Relaxed structures: Hf3Zr3GaBi2

In Hf3Zr3GaBi2, a fraction x of the Hf atoms was replaced by Ta. Every composition used one cell of 9 atoms with 3 of these sites, and the atoms and the lattice relaxed.

Hf3Zr3GaBi2 (P-62m), relaxed in AM05 (VASP):
{"group": "P-62m", "cell": {"a": 7.598, "c": 3.906}, "sites": [["Bi", "2c", "1/3", "2/3", 0], ["Ga", "1b", 0, 0, 0.5], ["Hf", "3f", 0, 0.7621, 0], ["Zr", "3g", 0, 0.3946, 0.5]]}

Hf3Zr3GaBi2 (P-62m), relaxed in SCAN (VASP):
{"group": "P-62m", "cell": {"a": 7.583, "c": 3.957}, "sites": [["Bi", "2c", "1/3", "2/3", 0], ["Ga", "1b", 0, 0, 0.5], ["Hf", "3f", 0, 0.7639, 0], ["Zr", "3g", 0, 0.3947, 0.5]]}

Hf3Zr3GaBi2 (P-62m), relaxed in LDA (SIESTA):
{"group": "P-62m", "cell": {"a": 7.537, "c": 3.895}, "sites": [["Bi", "2c", "1/3", "2/3", 0], ["Ga", "1b", 0, 0, 0.5], ["Hf", "3f", 0, 0.7634, 0], ["Zr", "3g", 0, 0.3931, 0.5]]}

Hf2TaZr3GaBi2 (Amm2), relaxed in PBEsol (GPAW):
{"group": "Amm2", "cell": {"a": 3.938, "b": 12.989, "c": 7.505}, "sites": [["Bi", "4d", 0, 0.1657, 0.499], ["Ga", "2b", 0.5, 0, 0.0042], ["Hf", "4d", 0, 0.1185, 0.8815], ["Ta", "2a", 0, 0, 0.2347], ["Zr", "2b", 0.5, 0, 0.6015], ["Zr", "4e", 0.5, 0.1939, 0.1993]]}

Hf2TaZr3GaBi2 (Amm2), relaxed in AM05 (VASP):
{"group": "Amm2", "cell": {"a": 3.928, "b": 12.989, "c": 7.503}, "sites": [["Bi", "4d", 0, 0.1657, 0.4991], ["Ga", "2b", 0.5, 0, 0.0039], ["Hf", "4d", 0, 0.118, 0.8821], ["Ta", "2a", 0, 0, 0.2337], ["Zr", "2b", 0.5, 0, 0.6023], ["Zr", "4e", 0.5, 0.1936, 0.1988]]}

Hf2TaZr3GaBi2 (Amm2), relaxed in SCAN (VASP):
{"group": "Amm2", "cell": {"a": 3.959, "b": 12.975, "c": 7.515}, "sites": [["Bi", "4d", 0, 0.166, 0.4996], ["Ga", "2b", 0.5, 0, 0.0027], ["Hf", "4d", 0, 0.1175, 0.8822], ["Ta", "2a", 0, 0, 0.2324], ["Zr", "2b", 0.5, 0, 0.6025], ["Zr", "4e", 0.5, 0.193, 0.1993]]}

Hf2TaZr3GaBi2 (Amm2), relaxed in LDA (SIESTA):
{"group": "Amm2", "cell": {"a": 3.907, "b": 12.899, "c": 7.466}, "sites": [["Bi", "4d", 0, 0.166, 0.4996], ["Ga", "2b", 0.5, 0, 0.003], ["Hf", "4d", 0, 0.1175, 0.8821], ["Ta", "2a", 0, 0, 0.2322], ["Zr", "2b", 0.5, 0, 0.6042], ["Zr", "4e", 0.5, 0.1925, 0.1986]]}

HfTa2Zr3GaBi2 (Amm2), relaxed in PBEsol (GPAW):
{"group": "Amm2", "cell": {"a": 3.893, "b": 13.057, "c": 7.406}, "sites": [["Bi", "4d", 0, 0.1644, 0.498], ["Ga", "2b", 0.5, 0, 0.0093], ["Hf", "2a", 0, 0, 0.7678], ["Ta", "4d", 0, 0.1217, 0.1082], ["Zr", "2b", 0.5, 0, 0.3844], ["Zr", "4e", 0.5, 0.1995, 0.8131]]}

HfTa2Zr3GaBi2 (Amm2), relaxed in AM05 (VASP):
{"group": "Amm2", "cell": {"a": 3.883, "b": 13.062, "c": 7.406}, "sites": [["Bi", "4d", 0, 0.1644, 0.4983], ["Ga", "2b", 0.5, 0, 0.0086], ["Hf", "2a", 0, 0, 0.7688], ["Ta", "4d", 0, 0.1212, 0.1077], ["Zr", "2b", 0.5, 0, 0.3833], ["Zr", "4e", 0.5, 0.199, 0.8137]]}

HfTa2Zr3GaBi2 (Amm2), relaxed in LDA (SIESTA):
{"group": "Amm2", "cell": {"a": 3.861, "b": 13.002, "c": 7.365}, "sites": [["Bi", "4d", 0, 0.164, 0.4988], ["Ga", "2b", 0.5, 0, 0.0078], ["Hf", "2a", 0, 0, 0.7697], ["Ta", "4d", 0, 0.1208, 0.1072], ["Zr", "2b", 0.5, 0, 0.3807], ["Zr", "4e", 0.5, 0.1981, 0.8149]]}

Ta3Zr3GaBi2 (P-62m), relaxed in PBEsol (GPAW) (doubtful: the cell's symmetry or starting geometry may have kept it from a lower structure):
{"group": "P-62m", "cell": {"a": 7.433, "c": 3.853}, "sites": [["Bi", "2c", "1/3", "2/3", 0], ["Ga", "1b", 0, 0, 0.5], ["Ta", "3f", 0, 0.7654, 0], ["Zr", "3g", 0, 0.383, 0.5]]}

Ta3Zr3GaBi2 (P-62m), relaxed in AM05 (VASP) (doubtful: the cell's symmetry or starting geometry may have kept it from a lower structure):
{"group": "P-62m", "cell": {"a": 7.442, "c": 3.834}, "sites": [["Bi", "2c", "1/3", "2/3", 0], ["Ga", "1b", 0, 0, 0.5], ["Ta", "3f", 0, 0.7659, 0], ["Zr", "3g", 0, 0.3816, 0.5]]}

Ta3Zr3GaBi2 (P-62m), relaxed in SCAN (VASP) (doubtful: the cell's symmetry or starting geometry may have kept it from a lower structure):
{"group": "P-62m", "cell": {"a": 7.469, "c": 3.85}, "sites": [["Bi", "2c", "1/3", "2/3", 0], ["Ga", "1b", 0, 0, 0.5], ["Ta", "3f", 0, 0.7659, 0], ["Zr", "3g", 0, 0.3752, 0.5]]}

Ta3Zr3GaBi2 (P-62m), relaxed in LDA (SIESTA) (doubtful: the cell's symmetry or starting geometry may have kept it from a lower structure):
{"group": "P-62m", "cell": {"a": 7.411, "c": 3.814}, "sites": [["Bi", "2c", "1/3", "2/3", 0], ["Ga", "1b", 0, 0, 0.5], ["Ta", "3f", 0, 0.7667, 0], ["Zr", "3g", 0, 0.3787, 0.5]]}
